Relaxed structures: Hf2CrMn3

Biaxial strain was applied to Hf2CrMn3 in the (10-10) plane. Positive strain is tensile. Indices refer to the conventional cell of the ordered crystal (R-3m). On the cubic axes of the simpler crystal in which Cr and Mn aren't told apart, (10-10) is of the type {211}. The atoms and the rest of the lattice relaxed, so that the only stress is the imposed one.

Hf2CrMn3 (R-3m), spin-polarized, relaxed in PBEsol (GPAW):
{"group": "R-3m", "cell": {"a": 4.966, "c": 11.694}, "sites": [["Cr", "3a", 0, 0, 0], ["Hf", "6c", 0, 0, 0.3743], ["Mn", "9d", 0, 0.5, 0.5]]}

Hf2CrMn3 (R-3m), -1.2% biaxial strain in the (10-10) plane, spin-polarized, relaxed in PBEsol (GPAW):
{"group": "C2/m", "cell": {"a": 8.236, "b": 4.906, "c": 4.818, "beta": 122.32}, "sites": [["Cr", "2a", 0, 0, 0], ["Hf", "4i", 0.1255, 0.5, 0.3731], ["Mn", "2c", 0, 0, 0.5], ["Mn", "4e", 0.25, 0.25, 0]]}

Hf2CrMn3 (R-3m), +1.2% biaxial strain in the (10-10) plane, spin-polarized, relaxed in PBEsol (GPAW):
{"group": "C2/m", "cell": {"a": 8.378, "b": 5.026, "c": 4.857, "beta": 124.63}, "sites": [["Cr", "2a", 0, 0, 0], ["Hf", "4i", 0.126, 0.5, 0.3757], ["Mn", "2c", 0, 0, 0.5], ["Mn", "4e", 0.25, 0.25, 0]]}

Hf2CrMn3 (R-3m), +2.4% biaxial strain in the (10-10) plane, spin-polarized, relaxed in PBEsol (GPAW):
{"group": "C2/m", "cell": {"a": 8.372, "b": 5.085, "c": 4.874, "beta": 125.03}, "sites": [["Cr", "2a", 0, 0, 0], ["Hf", "4i", 0.1263, 0.5, 0.8755], ["Mn", "2c", 0, 0, 0.5], ["Mn", "4f", 0.25, 0.25, 0.5]]}

Hf2CrMn3 (R-3m), +2.4% biaxial strain in the (10-10) plane, other dimensions held, spin-polarized, relaxed in PBEsol (GPAW) (doubtful):
{"group": "C2/m", "cell": {"a": 8.482, "b": 5.085, "c": 4.914, "beta": 124.55}, "sites": [["Cr", "2a", 0, 0, 0], ["Hf", "4i", 0.1263, 0.5, 0.3757], ["Mn", "2c", 0, 0, 0.5], ["Mn", "4e", 0.25, 0.25, 0]]}
